Relaxed structures: TaW2

In TaW2, every Ta atom was replaced by Ti, Nb or Mo. Each began in the structure of TaW2, and the atoms and the lattice relaxed within its symmetry.

TaW2 (Fmmm), relaxed in PBEsol (VASP):
{"group": "Fmmm", "cell": {"a": 3.185, "b": 4.528, "c": 13.508}, "sites": [["Ta", "4a", 0, 0, 0], ["W", "8i", 0, 0, 0.331]]}

TaW2 (Fmmm), relaxed in LAK (VASP):
{"group": "Fmmm", "cell": {"a": 3.224, "b": 4.631, "c": 13.608}, "sites": [["Ta", "4a", 0, 0, 0], ["W", "8i", 0, 0, 0.3298]]}

TiW2 (Fmmm), relaxed in PBEsol (VASP):
{"group": "Fmmm", "cell": {"a": 3.143, "b": 4.484, "c": 13.35}, "sites": [["Ti", "4a", 0, 0, 0], ["W", "8i", 0, 0, 0.3324]]}

NbW2 (Fmmm), relaxed in PBEsol (VASP):
{"group": "Fmmm", "cell": {"a": 3.183, "b": 4.5, "c": 13.568}, "sites": [["Nb", "4a", 0, 0, 0], ["W", "8i", 0, 0, 0.3308]]}

MoW2 (Fmmm), relaxed in PBEsol (VASP):
{"group": "Fmmm", "cell": {"a": 3.148, "b": 4.451, "c": 13.37}, "sites": [["Mo", "4a", 0, 0, 0], ["W", "8i", 0, 0, 0.3337]]}

MoW2 (Fmmm), relaxed in LAK (VASP):
{"group": "Fmmm", "cell": {"a": 3.188, "b": 4.503, "c": 13.546}, "sites": [["Mo", "4a", 0, 0, 0], ["W", "8i", 0, 0, 0.3328]]}

MoW2 (Fmmm), held on the lattice of TaW2, relaxed in PBEsol (VASP):
{"group": "Fmmm", "cell": {"a": 3.185, "b": 4.528, "c": 13.508}, "sites": [["Mo", "4a", 0, 0, 0], ["W", "8i", 0, 0, 0.3335]]}
